Relaxed structures: Cs2FCl

In strained Cs2FCl, one Cs atom in 14 was replaced by Sr or Ba. All runs used one cell of 28 atoms, in which the atoms and the lattice normal to the strained plane relaxed.

Sr substituting for Cs in Cs2FCl (R-3m), under -1.2% of biaxial strain in the (0001) plane (on the ordered crystal's own axes), 1 in 14, relaxed in PBEsol (Quantum ESPRESSO):
{"group": "R3", "cell": {"a": 11.713, "c": 22.496}, "sites": [["Cl", "3a", 0, 0, 0.8592], ["Cl", "9b", 0.0448, 0.8287, 0.5319], ["Cl", "9b", 0.143, 0.4239, 0.8573], ["Cs", "3a", 0, 0, 0.096], ["Cs", "9b", 0.0381, 0.8034, 0.7629], ["Cs", "9b", 0.0492, 0.8112, 0.2859], ["Cs", "9b", 0.1443, 0.4282, 0.6217], ["Cs", "9b", 0.1492, 0.4283, 0.097], ["F", "3a", 0, 0, 0.3594], ["F", "9b", 0.0506, 0.8076, 0.0257], ["F", "9b", 0.1831, 0.0329, 0.6742], ["Sr", "3a", 0, 0, 0.6157]]}

Ba substituting for Cs in Cs2FCl (R-3m), under -1.2% of biaxial strain in the (0001) plane (on the ordered crystal's own axes), 1 in 14, relaxed in PBEsol (Quantum ESPRESSO):
{"group": "R3", "cell": {"a": 11.713, "c": 22.67}, "sites": [["Ba", "3a", 0, 0, 0.6162], ["Cl", "3a", 0, 0, 0.8578], ["Cl", "9b", 0.0451, 0.8206, 0.5283], ["Cl", "9b", 0.1406, 0.4256, 0.8578], ["Cs", "3a", 0, 0, 0.0964], ["Cs", "9b", 0.0427, 0.8037, 0.7638], ["Cs", "9b", 0.0456, 0.8098, 0.2861], ["Cs", "9b", 0.1453, 0.428, 0.0956], ["Cs", "9b", 0.146, 0.4307, 0.6208], ["F", "3a", 0, 0, 0.3592], ["F", "9b", 0.0511, 0.8098, 0.0254], ["F", "9b", 0.1725, 0.4689, 0.3455]]}
